Relaxed structures: TiV2Mn

Films of TiV2Mn with (100) faces were cut to different thicknesses. Each has the bulk's composition, and bare surfaces. Indices refer to the conventional cell of the ordered crystal (Immm). The in-plane lattice was held at the bulk's, and all atoms relaxed.

The (100) surface of TiV2Mn (Immm), 4.4 Å film, spin-polarized, relaxed in PBEsol (doubtful):
12
Lattice="8.5411 0 0 0 4.1213 0 0 0 15.9208" pbc="T T F"
Mn 0 2.061 6.533
Ti 4.271 2.061 6.508
V 2.253 0 6.692
V 6.288 0 6.692
Ti 0 0 7.96
Mn 4.271 0 7.96
V 2.152 2.061 7.96
V 6.389 2.061 7.96
V 2.253 0 9.229
V 6.288 0 9.229
Mn 0 2.061 9.387
Ti 4.271 2.061 9.412

The (100) surface of TiV2Mn (Immm), 4.4 Å film, spin-polarized, relaxed in r2SCAN (doubtful):
12
Lattice="8.6191 0 0 0 4.1561 0 0 0 15.9208" pbc="T T F"
Mn 0 2.078 6.221
Ti 4.31 2.078 6.414
V 2.376 0 6.466
V 6.243 0 6.466
Ti 0 0 7.96
Mn 4.31 0 7.96
V 2.03 2.078 7.96
V 6.589 2.078 7.96
V 2.376 0 9.455
V 6.243 0 9.455
Ti 4.31 2.078 9.507
Mn 0 2.078 9.7

The (100) surface of TiV2Mn (Immm), 5.8 Å film, spin-polarized, relaxed in PBEsol:
16
Lattice="8.5411 0 0 0 4.1213 0 0 0 17.3812" pbc="T T F"
Mn 0 2.061 6.486
Ti 4.271 2.061 6.487
V 2.221 0 6.612
V 6.32 0 6.612
Mn 4.271 0 7.864
V 2.07 2.061 7.946
V 6.471 2.061 7.946
Ti 0 0 8.011
V 2.201 0 9.436
V 6.341 0 9.436
Ti 4.271 2.061 9.37
Mn 0 2.061 9.518
V 2.05 2.061 10.769
V 6.491 2.061 10.769
Ti 0 0 10.894
Mn 4.271 0 10.896

The (100) surface of TiV2Mn (Immm), 5.8 Å film, spin-polarized, relaxed in r2SCAN (doubtful):
16
Lattice="8.6191 0 0 0 4.1561 0 0 0 17.3812" pbc="T T F"
Mn 0 2.078 6.198
Ti 4.31 2.078 6.421
V 2.298 0 6.533
V 6.321 0 6.533
Mn 4.31 0 7.847
Ti 0 0 8
V 2.066 2.078 7.95
V 6.553 2.078 7.95
V 2.243 0 9.431
V 6.376 0 9.431
Ti 4.31 2.078 9.381
Mn 0 2.078 9.534
V 2.011 2.078 10.848
V 6.608 2.078 10.848
Ti 0 0 10.96
Mn 4.31 0 11.183

The (100) surface of TiV2Mn (Immm), 7.3 Å film, spin-polarized, relaxed in PBEsol:
20
Lattice="8.5411 0 0 0 4.1213 0 0 0 18.8416" pbc="T T F"
Mn 0 2.061 6.506
Ti 4.271 2.061 6.494
V 2.252 0 6.643
V 6.289 0 6.643
Mn 4.271 0 7.896
V 2.071 2.061 7.92
V 6.47 2.061 7.92
Ti 0 0 7.997
V 2.27 0 9.421
V 6.271 0 9.421
Mn 0 2.061 9.421
Ti 4.271 2.061 9.421
Ti 0 0 10.845
Mn 4.271 0 10.945
V 2.071 2.061 10.922
V 6.47 2.061 10.922
V 2.252 0 12.199
V 6.289 0 12.199
Mn 0 2.061 12.336
Ti 4.271 2.061 12.347

The (100) surface of TiV2Mn (Immm), 7.3 Å film, spin-polarized, relaxed in r2SCAN (doubtful):
20
Lattice="8.6191 0 0 0 4.1561 0 0 0 18.8416" pbc="T T F"
Mn 0 2.078 6.244
Ti 4.31 2.078 6.343
V 2.337 0 6.434
V 6.282 0 6.434
Mn 4.31 0 7.879
V 2.068 2.078 7.884
V 6.551 2.078 7.884
Ti 0 0 7.95
V 2.305 0 9.421
V 6.314 0 9.421
Mn 0 2.078 9.421
Ti 4.31 2.078 9.421
Ti 0 0 10.892
Mn 4.31 0 10.963
V 2.068 2.078 10.958
V 6.551 2.078 10.958
V 2.337 0 12.407
V 6.282 0 12.407
Ti 4.31 2.078 12.498
Mn 0 2.078 12.597

The (100) surface of TiV2Mn (Immm), 8.8 Å film, spin-polarized, relaxed in PBEsol:
24
Lattice="8.5411 0 0 0 4.1213 0 0 0 20.302" pbc="T T F"
Ti 4.271 2.061 6.48
V 2.236 0 6.64
V 6.305 0 6.64
Mn 0 2.061 6.599
Mn 4.271 0 7.873
V 2.081 2.061 7.933
V 6.46 2.061 7.933
Ti 0 0 8.023
V 2.269 0 9.416
V 6.272 0 9.416
Ti 4.271 2.061 9.388
Mn 0 2.061 9.454
Mn 4.271 0 10.848
Ti 0 0 10.914
V 2.002 2.061 10.886
V 6.539 2.061 10.886
Ti 4.271 2.061 12.279
V 2.189 0 12.369
V 6.352 0 12.369
Mn 0 2.061 12.429
Mn 4.271 0 13.703
V 2.034 2.061 13.662
V 6.507 2.061 13.662
Ti 0 0 13.822

The (100) surface of TiV2Mn (Immm), 8.8 Å film, spin-polarized, relaxed in r2SCAN (doubtful):
24
Lattice="8.6191 0 0 0 4.1561 0 0 0 20.302" pbc="T T F"
Mn 0 2.078 6.217
Ti 4.31 2.078 6.393
V 2.342 0 6.483
V 6.278 0 6.483
Mn 4.31 0 7.862
V 2.051 2.078 7.931
V 6.568 2.078 7.931
Ti 0 0 7.974
V 2.286 0 9.426
V 6.333 0 9.426
Mn 0 2.078 9.407
Ti 4.31 2.078 9.413
Ti 0 0 10.889
Mn 4.31 0 10.895
V 2.024 2.078 10.876
V 6.595 2.078 10.876
Ti 4.31 2.078 12.328
V 2.259 0 12.371
V 6.36 0 12.371
Mn 0 2.078 12.44
V 1.968 2.078 13.819
V 6.651 2.078 13.819
Ti 0 0 13.909
Mn 4.31 0 14.085
